Computed properties of AlTaSe4 (P2/c)

AlTaSe4 was built from InTaO4 (P2/c) by replacing O by Se, then replacing In by Al.

Method
PBEsol: plane-wave DFT (our DFT code), gave the structure
r2SCAN: meta-GGA DFT (our DFT code), relaxed for itself

Computing times, on virtual CPUs of a shared AMD EPYC server
Method | k-points | One run
PBEsol (our DFT code) | 5×4×5 | 92 s on 1 CPU
r2SCAN (our DFT code) | 5×4×5 | 66 s on 1 CPU
HSEsol (VASP) | 3×2×3 | not given
HSE06 (VASP) | 3×2×3 | not given
One run is the wall time to compute the 12-atom cell from scratch, at fixed geometry with those k-points, plus any analysis of its bands, orbitals and charges, which differs between methods.

The density of states is a broadened average over interpolated bands, and can be 20% or more from the value at the Fermi level itself.

Structure
data_AlTaSe4
_symmetry_space_group_name_H-M 'P2/c'
_symmetry_Int_Tables_number 13
_cell_length_a 5.68
_cell_length_b 7.284
_cell_length_c 6.269
_cell_angle_alpha 90
_cell_angle_beta 92.48
_cell_angle_gamma 90
loop_
_atom_site_label
_atom_site_fract_x
_atom_site_fract_y
_atom_site_fract_z
Se1 0.2576 0.1169 0.077
Se2 0.2334 0.6165 0.0658
Al1 0 0.1124 0.75
Ta1 0.5 0.384 0.25

Properties
Property | PBEsol | r2SCAN
Formation energy (eV/atom) | −0.640 | −0.762
Volume per atom (Å³) | 21.60 | 22.75
Bulk modulus (GPa) | 67 | n/a
Density of states within 0.4 eV of E_F (states/eV per atom) | 0.26 | 0.14
Shear modulus (GPa) | 37 | n/a
Debye temperature from elasticity (K) | 279 | n/a
Highest phonon at Γ (cm⁻¹) | 332 | 355

It has no band gap in PBEsol, and the states at the Fermi level are mainly Ta d and Se p. The hybrid HSE06 in our DFT code has no result, as it relaxes the crystal to another structure. The machine-learned potential SevenNet-0 has no result, as it relaxes the parent to another structure.

Stability
At 0 K, PBEsol finds no imaginary vibration at the zone centre, though r2SCAN finds it unstable against strain.